Relaxed structures: Mg3Pr

Films of Mg3Pr with (110) faces were cut to different thicknesses. Each has the bulk's composition, and bare surfaces. The in-plane lattice was held at the bulk's, and all atoms relaxed.

Mg3Pr (Fm-3m), spin-polarized, relaxed in PBEsol (VASP):
{"group": "Fm-3m", "cell": {"a": 7.344}, "sites": [["Mg", "4b", 0, 0, 0.5], ["Mg", "8c", 0.25, 0.25, 0.25], ["Pr", "4a", 0, 0, 0]]}

Mg3Pr (Fm-3m), spin-polarized, relaxed in r2SCAN (our DFT code):
{"group": "Fm-3m", "cell": {"a": 7.456}, "sites": [["Mg", "4b", 0, 0, 0.5], ["Mg", "8c", 0.25, 0.25, 0.25], ["Pr", "4a", 0, 0, 0]]}

The (110) surface of Mg3Pr (Fm-3m), 5.2 Å film, spin-polarized, relaxed in PBEsol (VASP):
8
Lattice="5.1928 0 0 0 7.3438 0 0 0 15.5965" pbc="T T F"
Mg 0 1.889 6.037
Mg 0 5.455 6.037
Mg 2.596 0 6.625
Pr 2.596 3.672 7.026
Pr 0 0 8.571
Mg 0 3.672 8.972
Mg 2.596 1.783 9.559
Mg 2.596 5.561 9.559
